Relaxed structures: Fe3Pt

Films of Fe3Pt with (111) faces were cut to different thicknesses. Each has the bulk's composition, and bare surfaces. The in-plane lattice was held at the bulk's, and all atoms relaxed.

The (111) surface of Fe3Pt (Pm-3m), 8.6 Å film, spin-polarized, relaxed in PBE (VASP):
16
Lattice="5.2823 0 0 -2.6412 4.5746 0 0 0 19.4706" pbc="T T F"
Fe 0 1.492 6.517
Pt 2.641 1.525 6.506
Fe -1.349 3.829 6.517
Fe 1.349 3.829 6.517
Pt 0 3.05 8.632
Fe 1.312 0.758 8.671
Fe 3.97 0.758 8.671
Fe 2.641 3.059 8.671
Pt 0 0 10.839
Fe -1.312 2.292 10.8
Fe 1.312 2.292 10.8
Fe 0 4.565 10.8
Pt 2.641 1.525 12.965
Fe 0 1.558 12.954
Fe -1.292 3.796 12.954
Fe 1.292 3.796 12.954
